Computed properties of Sr2CuO2ClI (I4mm)

The starting structure is a calculated one from the Open Quantum Materials Database.

How was it computed?
We optimised the atoms and lattice with plane-wave r2SCAN in VASP, keeping the symmetry. For comparison we relaxed it with PBEsol (VASP) and the machine-learned potential PET-OMat-S.

Computing times, on virtual CPUs of a shared Intel Xeon server
Method | k-points | One run
r2SCAN (VASP) | 9×9×9 | not given
PBEsol (VASP) | 9×9×9 | not given
OFR2 (VASP) | 9×9×9 | not given
PET-OMat-S | n/a | under 1 s on 1 CPU
PBEsol+DMFT (w2dynamics) | 10×10×10 | 14 min on 8 CPUs
One run is the wall time to compute the 7-atom cell from scratch, at fixed geometry with those k-points, plus any analysis of its bands, orbitals and charges, which differs between methods. DMFT's k-points and times are for primitive cells, which can have fewer atoms, and one run covers its bands and all the iterations of its loop.

The formation energy's elemental references include the I2 molecule. The density of states is a broadened average over interpolated bands, and can be 20% or more from the value at the Fermi level itself.

Where are the atoms?
Tetragonal, I4mm (No. 107), with a = 3.993 Å, c = 18.270 Å
O 4b (0, 1/2, 0.4101)
Cl 2a (0, 0, 0.2548)
Cu 2a (0, 0, 0.4098)
Sr 2a (0, 0, 0.9995), 2a (0, 0, 0.8156)
I 2a (0, 0, 0.5996)

What does the calculation predict?
Formation energy (eV/atom): r2SCAN gives −2.205, PBEsol gives −2.024
Volume per atom (Å³): r2SCAN gives 20.80, PBEsol gives 20.05, PET-OMat-S gives 21.43
Bulk modulus (GPa): PET-OMat-S gives 35
Density of states at E_F (states/eV per atom): r2SCAN gives 0.13, PBEsol gives 0.13

It has no band gap in r2SCAN, and the states at the Fermi level are mainly Cu d and O p. The hybrid HSE06 in the program VASP has no result, as it failed a test of convergence. Dynamical mean-field theory (PBEsol+DMFT in w2dynamics; U = 9.4 eV and J = 0.98 eV on Cu d; a static U of 4 eV on Cl p and 3 eV on I p and 8 eV on O p) describes the paramagnet at 600 K. Such results depend on U and J, and a gap is typically 0.6 eV off. The paramagnet is an insulator, whose states are 79% Cu d just below the gap and 81% just above. It has a gap of about 1.6 eV and unscreened d moments of up to 0.8 μB.

What is known of its stability?
At 0 K, PET-OMat-S finds no imaginary vibration in a supercell of 28 atoms.